Relaxed structures: NaS

Biaxial strain was applied to NaS in the (0001) plane. Positive strain is tensile. The atoms and the rest of the lattice relaxed, so that the only stress is the imposed one.

NaS (P63/mmc), relaxed in PBE+D3(BJ) (GPAW):
{"group": "P6_3/mmc", "cell": {"a": 4.416, "c": 9.959}, "sites": [["Na", "2a", 0, 0, 0], ["Na", "2c", "1/3", "2/3", 0.25], ["S", "4f", "1/3", "2/3", 0.6409]]}

NaS (P63/mmc), +1% biaxial strain in the (0001) plane, relaxed in r2SCAN (VASP):
{"group": "P6_3/mmc", "cell": {"a": 4.487, "c": 10.139}, "sites": [["Na", "2a", 0, 0, 0], ["Na", "2c", "1/3", "2/3", 0.25], ["S", "4f", "1/3", "2/3", 0.6439]]}

NaS (P63/mmc), +1% biaxial strain in the (0001) plane, relaxed in PBEsol (Quantum ESPRESSO):
{"group": "P6_3/mmc", "cell": {"a": 4.511, "c": 10.026}, "sites": [["Na", "2a", 0, 0, 0], ["Na", "2c", "1/3", "2/3", 0.25], ["S", "4f", "1/3", "2/3", 0.6421]]}

NaS (P63/mmc), +1% biaxial strain in the (0001) plane, relaxed in PBE+D3(BJ) (GPAW):
{"group": "P6_3/mmc", "cell": {"a": 4.461, "c": 9.915}, "sites": [["Na", "2a", 0, 0, 0], ["Na", "2c", "1/3", "2/3", 0.25], ["S", "4f", "1/3", "2/3", 0.6405]]}

NaS (P63/mmc), +1% biaxial strain in the (0001) plane, relaxed in PBE (SIESTA):
{"group": "P6_3/mmc", "cell": {"a": 4.577, "c": 10.182}, "sites": [["Na", "2a", 0, 0, 0], ["Na", "2c", "1/3", "2/3", 0.25], ["S", "4f", "1/3", "2/3", 0.6418]]}

NaS (P63/mmc), +2% biaxial strain in the (0001) plane, relaxed in r2SCAN (VASP):
{"group": "P6_3/mmc", "cell": {"a": 4.532, "c": 10.096}, "sites": [["Na", "2a", 0, 0, 0], ["Na", "2c", "1/3", "2/3", 0.25], ["S", "4f", "1/3", "2/3", 0.6435]]}

NaS (P63/mmc), +2% biaxial strain in the (0001) plane, relaxed in PBEsol (Quantum ESPRESSO):
{"group": "P6_3/mmc", "cell": {"a": 4.555, "c": 9.984}, "sites": [["Na", "2a", 0, 0, 0], ["Na", "2c", "1/3", "2/3", 0.25], ["S", "4f", "1/3", "2/3", 0.6417]]}

NaS (P63/mmc), +2% biaxial strain in the (0001) plane, relaxed in PBE+D3(BJ) (GPAW):
{"group": "P6_3/mmc", "cell": {"a": 4.505, "c": 9.872}, "sites": [["Na", "2a", 0, 0, 0], ["Na", "2c", "1/3", "2/3", 0.25], ["S", "4f", "1/3", "2/3", 0.64]]}

NaS (P63/mmc), +2% biaxial strain in the (0001) plane, relaxed in PBE (SIESTA):
{"group": "P6_3/mmc", "cell": {"a": 4.622, "c": 10.136}, "sites": [["Na", "2a", 0, 0, 0], ["Na", "2c", "1/3", "2/3", 0.25], ["S", "4f", "1/3", "2/3", 0.6414]]}

NaS (P63/mmc), +3% biaxial strain in the (0001) plane, relaxed in r2SCAN (VASP):
{"group": "P6_3/mmc", "cell": {"a": 4.576, "c": 10.062}, "sites": [["Na", "2a", 0, 0, 0], ["Na", "2c", "1/3", "2/3", 0.25], ["S", "4f", "1/3", "2/3", 0.6431]]}

NaS (P63/mmc), +3% biaxial strain in the (0001) plane, relaxed in PBEsol (Quantum ESPRESSO):
{"group": "P6_3/mmc", "cell": {"a": 4.6, "c": 9.943}, "sites": [["Na", "2a", 0, 0, 0], ["Na", "2c", "1/3", "2/3", 0.25], ["S", "4f", "1/3", "2/3", 0.6413]]}

NaS (P63/mmc), +3% biaxial strain in the (0001) plane, relaxed in PBE+D3(BJ) (GPAW):
{"group": "P6_3/mmc", "cell": {"a": 4.549, "c": 9.831}, "sites": [["Na", "2a", 0, 0, 0], ["Na", "2c", "1/3", "2/3", 0.25], ["S", "4f", "1/3", "2/3", 0.6396]]}

NaS (P63/mmc), +3% biaxial strain in the (0001) plane, relaxed in PBE (SIESTA):
{"group": "P6_3/mmc", "cell": {"a": 4.668, "c": 10.091}, "sites": [["Na", "2a", 0, 0, 0], ["Na", "2c", "1/3", "2/3", 0.25], ["S", "4f", "1/3", "2/3", 0.6409]]}

NaS (P63/mmc), +3% biaxial strain in the (0001) plane, other dimensions held, relaxed in r2SCAN (VASP):
{"group": "P6_3/mmc", "cell": {"a": 4.576, "c": 10.18}, "sites": [["Na", "2a", 0, 0, 0], ["Na", "2c", "1/3", "2/3", 0.25], ["S", "4f", "1/3", "2/3", 0.6443]]}

NaS (P63/mmc), +3% biaxial strain in the (0001) plane, other dimensions held, relaxed in PBEsol (Quantum ESPRESSO):
{"group": "P6_3/mmc", "cell": {"a": 4.6, "c": 10.071}, "sites": [["Na", "2a", 0, 0, 0], ["Na", "2c", "1/3", "2/3", 0.25], ["S", "4f", "1/3", "2/3", 0.6426]]}

NaS (P63/mmc), +3% biaxial strain in the (0001) plane, other dimensions held, relaxed in PBE+D3(BJ) (GPAW):
{"group": "P6_3/mmc", "cell": {"a": 4.549, "c": 9.959}, "sites": [["Na", "2a", 0, 0, 0], ["Na", "2c", "1/3", "2/3", 0.25], ["S", "4f", "1/3", "2/3", 0.6409]]}

NaS (P63/mmc), +3% biaxial strain in the (0001) plane, other dimensions held, relaxed in PBE (SIESTA):
{"group": "P6_3/mmc", "cell": {"a": 4.668, "c": 10.225}, "sites": [["Na", "2a", 0, 0, 0], ["Na", "2c", "1/3", "2/3", 0.25], ["S", "4f", "1/3", "2/3", 0.6422]]}
